Relaxed structures: GaAl3

In GaAl3, one Ga atom in 9 was replaced by B or Zn. All runs used one cell of 36 atoms, in which the atoms and the lattice relaxed.

GaAl3 (C2/m), relaxed in PBE (GPAW):
{"group": "C2/m", "cell": {"a": 9.604, "b": 2.863, "c": 5.011, "beta": 99.32}, "sites": [["Al", "2a", 0, 0, 0], ["Al", "4i", 0.2477, 0.5, 0.2474], ["Ga", "2d", 0, 0.5, 0.5]]}

B substituting for Ga in GaAl3 (C2/m), 1 in 9, relaxed in PBE (GPAW):
36
Lattice="5.868 -4.6899 -4.9978 -5.6167 -4.1895 4.8413 -8.5682 0.163 -4.6097" pbc="T T T"
Ga -3.154 -5.957 -7.202
Ga -3.343 -2.985 -7.19
Al -5.75 -5.874 -5.972
Al -1.129 -4.419 -6.034
Al -5.871 -2.834 -5.789
Al 1.272 -5.639 -5.565
Al -3.714 -4.48 -4.788
Al -3.645 -1.562 -4.694
Al -8.456 -2.76 -4.577
Al -3.705 -7.615 -4.386
Al 3.153 -4.565 -3.79
Al -1.524 -5.964 -3.693
Al -6.375 -7.155 -3.565
Al -1.536 -3.094 -3.638
Al -6.432 -4.311 -3.535
Al -5.876 -0.936 -3.222
Ga 0.641 -7.393 -2.608
B -3.552 -0.447 -2.642
Ga 0.638 -4.556 -2.498
Ga -4.203 -5.865 -2.361
Ga -4.192 -3.062 -2.413
Ga 0.529 -1.558 -2.394
Ga -9 -4.123 -2.114
Al -2.262 -7.612 -1.49
Al -2.038 -1.573 -1.294
Al -2.001 -4.422 -1.212
Al -6.776 -5.698 -1.121
Al -6.796 -2.669 -1.111
Al -11.591 -4.088 -0.955
Al 0.148 -8.859 -0.195
Al 0.037 -5.958 -0.152
Al -4.609 -7.177 0.018
Al -4.636 -4.244 0.034
Al -2.482 -5.758 1.184
Al -7.18 -4.247 1.203
Al -2.633 -2.756 1.163

Zn substituting for Ga in GaAl3 (C2/m), 1 in 9, relaxed in PBE (GPAW):
{"group": "C2/m", "cell": {"a": 14.972, "b": 8.605, "c": 10.0, "beta": 109.01}, "sites": [["Al", "2a", 0, 0, 0], ["Al", "4g", 0, 0.333, 0], ["Al", "4i", 0.0001, 0.5, 0.7515], ["Al", "4i", 0.165, 0, 0.4193], ["Al", "4i", 0.1665, 0.5, 0.6659], ["Al", "4i", 0.1668, 0, 0.9149], ["Al", "8j", 0.0001, 0.1657, 0.7507], ["Al", "8j", 0.1651, 0.1655, 0.6652], ["Al", "8j", 0.1664, 0.333, 0.9137], ["Al", "8j", 0.1675, 0.334, 0.4191], ["Ga", "4h", 0, 0.3306, 0.5], ["Ga", "4i", 0.1673, 0.5, 0.1673], ["Ga", "8j", 0.1668, 0.167, 0.1674], ["Zn", "2c", 0, 0, 0.5]]}
